Tetragonal W2Ir3Zn from first principles

The starting structure is a calculated one from the Alexandria database (agm005783015).

How was it computed?
VASP relaxed the cell in PBEsol, with PBE PAW potentials (Zn, W_sv, Ir), a 500 eV cutoff, Gaussian smearing of 0.1 eV. A copy was also relaxed with the machine-learned potential MACE-MPA-0 and LDA (Quantum ESPRESSO).

Computing times, on virtual CPUs of a shared AMD EPYC server
Method | k-points | One run
PBEsol (VASP) | 14×14×4 | not given
LDA (Quantum ESPRESSO) | 14×14×4 | 2.5 min on 8 CPUs
r2SCAN (VASP) | 14×14×4 | not given
HLE17 (VASP) | 14×14×4 | not given
MACE-MPA-0 | n/a | under 1 s on 1 CPU
One run is the wall time to compute the 6-atom cell from scratch, at fixed geometry with those k-points, plus any analysis of its bands, orbitals and charges, which differs between methods.

Optical values are for the mean permittivity over polarisations, from direct transitions, broadened by 0.1 eV or more, and lack excitons, local fields and phonons. They have a k-mesh of their own (24×24×8), which can leave them a few per cent off. Free electrons have Gaussian fillings of 0.2 eV here, and an assumed damping of 0.1 eV. In tests on known metals, the reflectance of orange or red light was typically 5 points off, but up to 30 in coloured ones such as copper and gold. In tests on known crystals, the index and extinction at 193 nm were typically 0.1 off, and at times 0.6. The density of states is a broadened average over interpolated bands, and can be 20% or more from the value at the Fermi level itself.

Where are the atoms?
The crystal is tetragonal (P4/mmm). Its primitive cell in JSON:
{"lattice_angstrom": [[2.7911, 0.0, 0.0], [0.0, 2.7911, 0.0], [0.0, 0.0, 11.0757]], "species": ["Zn", "W", "W", "Ir", "Ir", "Ir"], "fractional": [[0.0, 0.0, 0.5], [0.0, 0.0, 0.1748], [0.0, 0.0, 0.8252], [0.5, 0.5, 0.0], [0.5, 0.5, 0.3384], [0.5, 0.5, 0.6616]]}

What does the calculation predict?
Property | Method and value
Formation energy (eV/atom) | PBEsol gives −0.305, MACE-MPA-0 gives −0.309, LDA gives −0.311
Volume per atom (Å³) | PBEsol gives 14.38, MACE-MPA-0 gives 14.80, LDA gives 14.07
Reflectance at 589 nm (%) | PBEsol gives 59.8
Refractive index at 589 nm | PBEsol gives 4.07
Extinction coefficient at 193 nm | PBEsol gives 2.51
Bulk modulus (GPa) | MACE-MPA-0 gives 287
Density of states at E_F (states/eV per atom) | PBEsol gives 0.47, LDA gives 0.46

It has no band gap in PBEsol, and the states at the Fermi level are mainly Ir d and W d.

What is known of its stability?
At 0 K, MACE-MPA-0 finds no imaginary vibration in a supercell of 24 atoms.